BaVSn2F8 (P-1)

The starting structure is a calculated one from the Alexandria database (agm004909824).

How was it computed?
r2SCAN: meta-GGA DFT (our DFT code), gave the structure
HSE06: hybrid DFT (our DFT code), at the r2SCAN geometry
PBEsol: plane-wave DFT (our DFT code), relaxed for itself

Computing times, on virtual CPUs of a shared Intel Xeon server
Method | k-points | One run
r2SCAN (our DFT code) | 6×5×4 | 2.4 min on 4 CPUs
r2SCAN (VASP) | 6×5×4 | not given
PBEsol (our DFT code) | 6×5×4 | 2.2 min on 2 CPUs
r2SCAN (our DFT code, second run) | 6×5×4 | 3.5 min on 1 CPU
HSE06 (our DFT code) | 3×3×2 | 3.6 min on 1 CPU
HISS (our DFT code) | 3×3×2 | 3.9 min on 1 CPU
PBEsol+DMFT (w2dynamics) | 8×6×6 | not given
One run is the wall time to compute the 12-atom cell from scratch, at fixed geometry with those k-points, plus any analysis of its bands, orbitals and charges, which differs between methods. DMFT's k-points and times are for primitive cells, which can have fewer atoms, and one run covers its bands and all the iterations of its loop.

Bulk BaVSn2F8 was computed with parallel spins. At its relaxed geometry under PBEsol, the lower of two antiparallel starts ends within 15 meV per magnetic atom, so the true order is left open.

What does the calculation predict?
Property | r2SCAN | HSE06 | PBEsol
Band gap (eV) | 0.60 | 1.88 | 0.00
Formation energy (eV/atom) | −2.970 | n/a | −2.661
Spin moment per atom (μB) | 0.25 | 0.25 | 0.25
Volume per atom (Å³) | 16.29 | n/a | 15.93
Bulk modulus (GPa) | n/a | n/a | 29
Harmonic-mean electron mass (m_e) | 0.716 | n/a | n/a

In r2SCAN the valence edge is mainly V d. The hybrid HISS in our DFT code disagrees on the band gap, giving 2.73 eV. Dynamical mean-field theory (PBEsol+DMFT in w2dynamics; U = 5.8 eV and J = 0.64 eV on V d; a static U of 12 eV on F p) describes the paramagnet at 600 K. Such results depend on U and J, and a gap is typically 0.6 eV off. The paramagnet is an insulator, whose states are 91% V d just below the gap and 2% just above. It has a gap of about 2.6 eV and unscreened d moments of up to 3.0 μB.

What is known of its stability?
At 0 K, PBEsol finds no imaginary vibration at the zone centre.

Where are the atoms?
The crystal is triclinic (P-1). Its primitive cell in fractional coordinates:
a, b, c = 4.908, 5.522, 7.268 Å; α, β, γ = 85.3°, 91.25°, 84.97°
F 0.1306 0.735 0.7199
F 0.8694 0.265 0.2801
F 0.1535 0.2542 0.6647
F 0.8465 0.7458 0.3353
F 0.3151 0.9314 0.3213
F 0.6849 0.0686 0.6787
F 0.4369 0.2755 0.9786
F 0.5631 0.7245 0.0214
V 0 0 0.5
Sn 0.4887 0.454 0.717
Sn 0.5113 0.546 0.283
Ba 0 0 0